Relaxed structures: Sr2ZrPbO6

In Sr2ZrPbO6, every Sr atom was replaced by Ca or Ba. Each began in the structure of Sr2ZrPbO6, and the atoms and the lattice relaxed within its symmetry.

Ca2ZrPbO6 (P21/c), relaxed in PBEsol (GPAW):
{"group": "P2_1/c", "cell": {"a": 5.594, "b": 5.815, "c": 9.789, "beta": 124.61}, "sites": [["Ca", "4e", 0.2682, 0.5559, 0.2527], ["O", "4e", 0.1281, 0.5497, 0.7445], ["O", "4e", 0.2537, 0.2044, 0.5648], ["O", "4e", 0.3592, 0.6915, 0.5578], ["Pb", "2d", 0.5, 0, 0.5], ["Zr", "2a", 0, 0, 0]]}

Ba2ZrPbO6 (C2/m), relaxed in PBEsol (GPAW):
{"group": "C2/m", "cell": {"a": 10.325, "b": 5.959, "c": 5.985, "beta": 125.41}, "sites": [["Ba", "4i", 0.25, 0, 0.7515], ["O", "4i", 0.2449, 0, 0.2871], ["O", "8j", 0.022, 0.245, 0.7773], ["Pb", "2d", 0, 0.5, 0.5], ["Zr", "2a", 0, 0, 0]]}

Ca2ZrPbO6 (P21/c), held on the lattice of Sr2ZrPbO6, relaxed in r2SCAN (VASP):
{"group": "P2_1/c", "cell": {"a": 5.837, "b": 5.919, "c": 10.138, "beta": 125.14}, "sites": [["Ca", "4e", 0.2661, 0.5492, 0.2528], ["O", "4e", 0.1348, 0.5469, 0.744], ["O", "4e", 0.2554, 0.2076, 0.5615], ["O", "4e", 0.3506, 0.6949, 0.5552], ["Pb", "2d", 0.5, 0, 0.5], ["Zr", "2a", 0, 0, 0]]}

Ca2ZrPbO6 (P21/c), held on the lattice of Sr2ZrPbO6, relaxed in PBEsol (GPAW):
{"group": "P2_1/c", "cell": {"a": 5.798, "b": 5.891, "c": 10.075, "beta": 125.13}, "sites": [["Ca", "4e", 0.2671, 0.5491, 0.2535], ["O", "4e", 0.133, 0.548, 0.7435], ["O", "4e", 0.2565, 0.2083, 0.5629], ["O", "4e", 0.3506, 0.694, 0.5552], ["Pb", "2d", 0.5, 0, 0.5], ["Zr", "2a", 0, 0, 0]]}
